Relaxed structures: NbFeCoSi

Films of NbFeCoSi with (110) faces were cut to different thicknesses. Each has the bulk's composition, and bare surfaces. The in-plane lattice was held at the bulk's, and all atoms relaxed.

The (110) surface of NbFeCoSi (F-43m), 4.1 Å film, spin-polarized, relaxed in PBEsol (GPAW):
8
Lattice="5.811 0 0 0 4.109 0 0 0 15.0509" pbc="T T F"
Nb 0.042 2.054 6.417
Co 1.595 0 6.64
Si 2.915 2.054 6.57
Fe 4.164 0 6.67
Fe 1.259 2.054 8.38
Co 4.5 2.054 8.411
Si 0.01 0 8.481
Nb 2.948 0 8.634

The (110) surface of NbFeCoSi (F-43m), 6.2 Å film, spin-polarized, relaxed in PBEsol (GPAW):
12
Lattice="5.811 0 0 0 4.109 0 0 0 17.1017" pbc="T T F"
Nb 0.003 2.054 6.418
Si 2.931 2.054 6.53
Co 1.468 0 6.665
Fe 4.32 0 6.653
Nb 2.918 0 8.551
Si 5.796 0 8.551
Fe 1.324 2.054 8.551
Co 4.478 2.054 8.551
Co 1.468 0 10.437
Fe 4.32 0 10.449
Si 2.931 2.054 10.571
Nb 0.003 2.054 10.684
